Hexagonal TiNi2Al from first principles

This crystal was modelled from NbNi2Al (P63/mmc) by replacing Nb by Ti.

Method
Our DFT code relaxed the cell in r2SCAN, with our DFT code's soft PAW datasets, plane waves to 500 eV, Gaussian smearing of 0.1 eV. A copy was also relaxed with PBEsol (our DFT code).

Computing times, on virtual CPUs of a shared AMD EPYC server
Method | k-points | One run
r2SCAN (our DFT code) | 11×11×5 | 31 s on 1 CPU
PBEsol (our DFT code) | 11×11×5 | 26 s on 1 CPU
OFR2 (VASP) | 11×11×5 | not given
SCAN (GPAW) | 11×11×5 | not given
HSE06 (our DFT code) | 9×9×4 | 31 s on 6 CPUs
One run is the wall time to compute the 8-atom cell from scratch, at fixed geometry with those k-points, plus any analysis of its bands, orbitals and charges, which differs between methods.

The properties listed below are for a state with no moment on Ni. The resistivity is only the part that phonons cause in a perfect, ordered crystal, by the Boltzmann equation with harmonic phonons and no thermal expansion. In tests, half of 74 compounds measured 1.1 to 2 times r2SCAN's value, or 1.2 to 2.1 times PBEsol's, in part from their defects. A quarter measured more, carbides often several times as much, and a few about a third less than was computed. The mean over directions is the inverse of the mean conductivity, and is near a polycrystal's value.

Structure
The crystal is hexagonal (P63/mmc). Its primitive cell in JSON:
{"lattice_angstrom": [[3.9892, 0.0, 0.0], [-1.9946, 3.4547, 0.0], [0.0, 0.0, 7.5785]], "species": ["Al", "Al", "Ni", "Ni", "Ni", "Ni", "Ti", "Ti"], "fractional": [[0.0, 0.0, 0.0], [0.0, 0.0, 0.5], [0.3333, 0.6667, 0.5864], [0.6667, 0.3333, 0.4136], [0.6667, 0.3333, 0.0864], [0.3333, 0.6667, 0.9136], [0.3333, 0.6667, 0.25], [0.6667, 0.3333, 0.75]]}

Stability
At 0 K, r2SCAN finds no imaginary vibration in a supercell of 256 atoms.

Properties
Property | r2SCAN | PBEsol
Formation energy (eV/atom) | −0.570 | −0.575
Volume per atom (Å³) | 13.06 | 12.92
Resistivity from phonons at 300 K (mean over directions), in μΩ cm | 26.0 | 24.1
Bulk modulus (GPa) | n/a | 171

It has no band gap in r2SCAN, and the states at the Fermi level are mainly Ti d and Ni d. It has none in HSE06 either.

Experiment
A sample of this composition has been made, with a cell that fits Fm-3m (Yan et al., 2008).